Relaxed structures: Nb2Pd9In

In Nb2Pd9In, one Pd atom in 18 (site 4 of 4) was replaced by Zn, Cd or Pt. All runs used one cell of 24 atoms, in which the atoms and the lattice relaxed.

Nb2Pd9In (P4/mmm), relaxed in r2SCAN (VASP):
{"group": "P4/mmm", "cell": {"a": 3.954, "c": 11.949}, "sites": [["In", "1a", 0, 0, 0], ["Nb", "2g", 0, 0, 0.3304], ["Pd", "1c", 0.5, 0.5, 0], ["Pd", "2e", 0, 0.5, 0.5], ["Pd", "2h", 0.5, 0.5, 0.3383], ["Pd", "4i", 0, 0.5, 0.1757]]}

Nb2Pd9In (P4/mmm), relaxed in PBEsol (VASP):
{"group": "P4/mmm", "cell": {"a": 3.923, "c": 11.84}, "sites": [["In", "1a", 0, 0, 0], ["Nb", "2g", 0, 0, 0.3306], ["Pd", "1c", 0.5, 0.5, 0], ["Pd", "2e", 0, 0.5, 0.5], ["Pd", "2h", 0.5, 0.5, 0.338], ["Pd", "4i", 0, 0.5, 0.1754]]}

Zn substituting for Pd (site 4 of 4) in Nb2Pd9In (P4/mmm), 1 in 18, relaxed in r2SCAN (VASP):
24
Lattice="-3.9111 3.9867 0 -3.9111 -3.9867 0 3.9111 0 11.9877" pbc="T T T"
Pd -5.749 -1.993 0.04
Pd -2.073 -1.993 0.04
Zn -3.911 -1.993 2.035
Pd -5.867 0 2.11
Pd -1.956 0 2.11
Pd -3.911 1.993 2.124
Pd -2.039 -1.993 4.031
Nb 0 -0.085 3.998
Nb -3.911 0.085 3.998
Pd -1.872 1.993 4.031
Pd -1.956 0 5.994
Pd 1.956 0 5.994
Pd -3.911 1.993 5.963
Pd 0 1.993 6.013
Pd -1.946 -1.993 7.922
Pd -1.965 1.993 7.922
Nb -3.911 -0.01 8.042
Nb 0 0.01 8.042
Pd 0 -1.993 9.86
Pd -1.956 0 9.888
Pd 1.956 0 9.888
Pd 0 1.993 9.866
In 0 0.098 11.969
In 0 3.888 11.969

Zn substituting for Pd (site 4 of 4) in Nb2Pd9In (P4/mmm), 1 in 18, relaxed in PBEsol (VASP):
24
Lattice="-3.8861 3.9525 0 -3.8861 -3.9525 0 3.8861 0 11.8772" pbc="T T T"
Pd -5.724 -1.976 0.035
Pd -2.048 -1.976 0.035
Zn -3.886 -1.976 2.012
Pd -5.829 0 2.088
Pd -1.943 0 2.088
Pd -3.886 1.976 2.1
Pd -2.017 -1.976 3.995
Nb 0 -0.077 3.963
Nb -3.886 0.077 3.963
Pd -1.869 1.976 3.995
Pd -1.943 0 5.939
Pd 1.943 0 5.939
Pd -3.886 1.976 5.914
Pd 0 1.976 5.954
Pd -1.936 -1.976 7.855
Pd -1.95 1.976 7.855
Nb -3.886 -0.008 7.963
Nb 0 0.008 7.963
Pd 0 -1.976 9.777
Pd -1.943 0 9.8
Pd 1.943 0 9.8
Pd 0 1.976 9.78
In 0 0.091 11.859
In 0 3.862 11.859

Cd substituting for Pd (site 4 of 4) in Nb2Pd9In (P4/mmm), 1 in 18, relaxed in r2SCAN (VASP):
24
Lattice="-3.9218 3.9977 0 -3.9218 -3.9977 0 3.9218 0 12.1003" pbc="T T T"
Cd -3.922 -1.999 2.026
Pd -5.883 0 2.152
Pd -1.961 0 2.152
Pd -3.922 1.999 2.155
Pd -2.012 -1.999 4.122
Nb 0 -0.127 4.084
Nb -3.922 0.127 4.084
Pd -1.91 1.999 4.122
Pd 0 -1.999 6.06
Pd -1.961 0 6.073
Pd 1.961 0 6.073
Pd 0 1.999 6.077
Pd -1.953 -1.999 7.998
Pd -1.968 1.999 7.998
Nb -3.922 -0.013 8.118
Nb 0 0.013 8.118
Pd 0 -1.999 9.943
Pd 0 1.999 9.929
Pd -1.961 0 9.952
Pd 1.961 0 9.952
In 0 0.099 12.042
In 0 3.899 12.042
Pd -1.907 -1.999 12.066
Pd 1.907 -1.999 12.066

Cd substituting for Pd (site 4 of 4) in Nb2Pd9In (P4/mmm), 1 in 18, relaxed in PBEsol (VASP):
24
Lattice="-3.897 3.964 0 -3.897 -3.964 0 3.897 0 11.9769" pbc="T T T"
Cd -3.897 -1.982 2.008
Pd -5.845 0 2.123
Pd -1.948 0 2.123
Pd -3.897 1.982 2.126
Nb 0 -0.117 4.042
Nb -3.897 0.117 4.042
Pd -1.991 -1.982 4.076
Pd -1.906 1.982 4.076
Pd 0 -1.982 6.002
Pd -1.948 0 6.009
Pd 1.948 0 6.009
Pd 0 1.982 6.01
Pd -1.943 -1.982 7.922
Pd -1.954 1.982 7.922
Nb -3.897 -0.011 8.03
Nb 0 0.011 8.03
Pd 0 -1.982 9.849
Pd 0 1.982 9.835
Pd -1.948 0 9.856
Pd 1.948 0 9.856
Pd -1.904 -1.982 11.944
Pd 1.904 -1.982 11.944
In 0 0.089 11.922
In 0 3.875 11.922

Pt substituting for Pd (site 4 of 4) in Nb2Pd9In (P4/mmm), 1 in 18, relaxed in r2SCAN (VASP):
24
Lattice="-3.9627 3.9511 0 -3.9627 -3.9511 0 3.9627 0 11.9472" pbc="T T T"
Pd -5.928 -1.976 0.002
Pd -1.997 -1.976 0.002
Pt -3.963 -1.976 2.129
Pd -5.944 0 2.095
Pd -1.981 0 2.095
Pd -3.963 1.976 2.095
Nb -3.963 -0.017 3.943
Nb 0 0.017 3.943
Pd -1.96 -1.976 4.044
Pd -2.003 1.976 4.044
Pd 0 -1.976 5.983
Pd -1.981 0 5.975
Pd 1.981 0 5.975
Pd 0 1.976 5.974
Pd -1.985 -1.976 7.907
Pd -1.977 1.976 7.907
Nb -3.963 0.003 7.998
Nb 0 -0.003 7.998
Pd 0 -1.976 9.843
Pd -1.981 0 9.845
Pd 1.981 0 9.845
Pd 0 1.976 9.851
In 0 0.013 11.938
In 0 3.938 11.938

Pt substituting for Pd (site 4 of 4) in Nb2Pd9In (P4/mmm), 1 in 18, relaxed in PBEsol (VASP):
24
Lattice="-3.9305 3.9226 0 -3.9305 -3.9226 0 3.9305 0 11.8418" pbc="T T T"
Pd -5.877 -1.961 0.002
Pd -1.983 -1.961 0.002
Pt -3.93 -1.961 2.104
Pd -5.896 0 2.073
Pd -1.965 0 2.073
Pd -3.93 1.961 2.073
Nb -3.93 -0.012 3.913
Nb 0 0.012 3.913
Pd -1.948 -1.961 4.004
Pd -1.983 1.961 4.004
Pd 0 -1.961 5.929
Pd -1.965 0 5.923
Pd 1.965 0 5.923
Pd 0 1.961 5.922
Pd -1.969 -1.961 7.841
Pd -1.962 1.961 7.841
Nb -3.93 0.003 7.925
Nb 0 -0.003 7.925
Pd 0 -1.961 9.759
Pd -1.965 0 9.761
Pd 1.965 0 9.761
Pd 0 1.961 9.766
In 0 0.016 11.831
In 0 3.906 11.831
